Trigonal VCo2Pd from first principles

The starting structure is that of VCo2Ni (R-3m), with Ni replaced by Pd.

Method
VASP relaxed the atoms and the lattice in PBE, with PBE PAW potentials (V_pv, Co, Pd), a 520 eV cutoff, Gaussian smearing of 0.1 eV and 6×6×6 k-points along the computed cell's own vectors. The spins are collinear and spin–orbit coupling is left out, so no moment has an orbital part. An atom's moment is the part within a sphere round it, so the atoms' moments needn't add up to the cell's. In a test, such moments on V to Ni lay typically 0.2 to 0.4 μB from measured ordered moments. In a test, a search of spin orders like the one below ended with antiparallel spins for three in four known antiferromagnets, and with parallel ones for seven in eight ferromagnets.

Computing times, on virtual CPUs of a shared server
Method | k-points | Work | Runs | Total CPU time
PBE (VASP) | 6×6×6 | 1 cell of 12 atoms, relaxed | 6 | 8.3 h
A total includes any relaxation, mostly from another method's geometry, and further runs for band edges, spin states, other properties or references, whose cells and meshes can differ.

The PBE formation energy is against the pure elements, each relaxed by the same method, and has no fitted corrections. In a test on known compounds, such values lay typically 0.05 eV per atom from measured enthalpies, and over 0.18 in one case of ten. It doesn't show whether the crystal is stable against other compounds.

Structure
The crystal is trigonal (R-3m). Its 12-atom cell in fractional coordinates:
a, b, c = 5.227, 5.227, 6.937 Å; α, β, γ = 112.13°, 90°, 120°
V 0 0 0
V 0.2109 0.4218 0.6327
V 0.7891 0.5782 0.3673
Co 0.2816 0.0602 0.3418
Co 0.2816 0.5633 0.3418
Co 0.7786 0.0602 0.3418
Co 0.7184 0.9398 0.6582
Co 0.7184 0.4367 0.6582
Co 0.2214 0.9398 0.6582
Pd 0.5 0 0
Pd 0 0.5 0
Pd 0.5 0.5 0

Spin moments in μB, in the same order of atoms:
PBE: −0.89 −0.67 −0.67 0.84 0.84 0.84 0.84 0.84 0.84 0.05 0.05 0.05

Results
Net spin moment of the 12-atom cell: PBE gives 2.64 μB
Formation energy: PBE gives −0.142 eV/atom
Volume: PBE gives 12.31 Å³ per atom

In PBE the state given has antiparallel spins that don't cancel, and no gap or one of under 0.1 eV. Its spins started with sizes of 2.5 μB on V and 2.5 μB on Co. The crystal was first relaxed from a start with parallel spins, and two other patterns of signs were then tried at that geometry. The first state is the one given. The nearest other had antiparallel spins that cancel, and lay 13 meV per atom of Co or V above it. An order that wasn't tried may lie lower. The relaxation kept the symmetry of the atoms and their starting spins. Any distortions of under 0.02 Å were then averaged out.